Orthorhombic NbV2Pd5Ni4 from first principles

The starting structure is that of NbPd3 (Pmmn), with the Pd on one of its sites replaced by Ni, and the Nb on one of its sites replaced by V.

Method
VASP relaxed the atoms and the lattice in PBE, with PBE PAW potentials (V_pv, Ni_pv, Nb_pv, Pd), a 520 eV cutoff, Gaussian smearing of 0.1 eV and 5×2×6 k-points along the computed cell's own vectors. The spins are collinear and spin–orbit coupling is left out, so no moment has an orbital part. An atom's moment is the part within a sphere round it, so the atoms' moments needn't add up to the cell's. In a test, a search of spin orders like the one below ended with antiparallel spins for three in four known antiferromagnets, and with parallel ones for seven in eight ferromagnets.

Computing times, on virtual CPUs of a shared server
Method | k-points | Work | Runs | Total CPU time
PBE (VASP) | 5×2×6 | 1 cell of 24 atoms, relaxed | 4 | 7.6 h
A total includes any relaxation, mostly from another method's geometry, and further runs for band edges, spin states, other properties or references, whose cells and meshes can differ.

The PBE formation energy is against the pure elements, each relaxed by the same method, and has no fitted corrections. In a test on known compounds, such values lay typically 0.05 eV per atom from measured enthalpies, and over 0.18 in one case of ten. It doesn't show whether the crystal is stable against other compounds.

Structure
The crystal is orthorhombic, Pmmn (No. 59, origin choice 1), with a = 5.351 Å, b = 12.990 Å, c = 4.705 Å. These and the sites are of the conventional cell, and the computed one has 24 atoms.

Element | Site | Position | Spin moment in PBE (μB)
V | 4e | 0, 0.3308, 0.3063 | 0.25
Ni | 8g | 0.2458, 0.1698, 0.1538 | −0.02
Nb | 2a | 0, 0, 0.9973 | −0.01
Pd | 4f | 0.2524, 0, 0.4921 | 0.00
Pd | 4e | 0, 0.1752, 0.6539 | 0.00
Pd | 2b | 0, 1/2, 0.0072 | 0.00

Results
Net spin moment of the 24-atom cell: PBE gives 0.92 μB
Formation energy: PBE gives −0.219 eV/atom
Volume: PBE gives 13.63 Å³ per atom

In PBE the state given has parallel spins, and no gap or one of under 0.1 eV. Its spins started with sizes of 2.5 μB on V and 1.5 μB on Ni. The crystal was first relaxed from a start with parallel spins, and two other patterns of signs were then tried at that geometry. The first state is the one given. The nearest other had antiparallel spins that cancel, and lay within 1 meV per atom of Ni or V of it, above or below. So small a difference leaves the true order open. The relaxation kept the symmetry of the atoms and their starting spins. Any distortions of under 0.02 Å were then averaged out.